Relaxed structures: Ag5NiSn2

In Ag5NiSn2, every Ni atom was replaced by Co or Pd. Each began in the structure of Ag5NiSn2, and the atoms and the lattice relaxed within its symmetry.

Ag5NiSn2 (Pmm2), relaxed in vdW-DF (SIESTA):
{"group": "Pmm2", "cell": {"a": 4.849, "b": 6.013, "c": 5.427}, "sites": [["Ag", "1c", 0.5, 0, 0.6825], ["Ag", "2g", 0, 0.2587, 0.8485], ["Ag", "2h", 0.5, 0.2557, 0.1538], ["Ni", "1b", 0, 0.5, 0.3494], ["Sn", "1a", 0, 0, 0.3401], ["Sn", "1d", 0.5, 0.5, 0.6235]]}

Ag5CoSn2 (Pmm2), relaxed in vdW-DF (SIESTA):
{"group": "Pmm2", "cell": {"a": 4.799, "b": 5.916, "c": 5.559}, "sites": [["Ag", "1c", 0.5, 0, 0.6828], ["Ag", "2g", 0, 0.2583, 0.8519], ["Ag", "2h", 0.5, 0.2554, 0.1477], ["Co", "1b", 0, 0.5, 0.3673], ["Sn", "1a", 0, 0, 0.3407], ["Sn", "1d", 0.5, 0.5, 0.61]]}

Ag5PdSn2 (Pmm2), relaxed in LDA (VASP):
{"group": "Pmm2", "cell": {"a": 4.661, "b": 5.743, "c": 5.111}, "sites": [["Ag", "1c", 0.5, 0, 0.6705], ["Ag", "2g", 0, 0.2537, 0.8451], ["Ag", "2h", 0.5, 0.2512, 0.155], ["Pd", "1b", 0, 0.5, 0.3476], ["Sn", "1a", 0, 0, 0.336], ["Sn", "1d", 0.5, 0.5, 0.6456]]}

Ag5PdSn2 (Pmm2), relaxed in vdW-DF (SIESTA):
{"group": "Pmm2", "cell": {"a": 4.945, "b": 6.089, "c": 5.42}, "sites": [["Ag", "1c", 0.5, 0, 0.6778], ["Ag", "2g", 0, 0.2544, 0.8472], ["Ag", "2h", 0.5, 0.2524, 0.153], ["Pd", "1b", 0, 0.5, 0.3433], ["Sn", "1a", 0, 0, 0.3414], ["Sn", "1d", 0.5, 0.5, 0.6371]]}
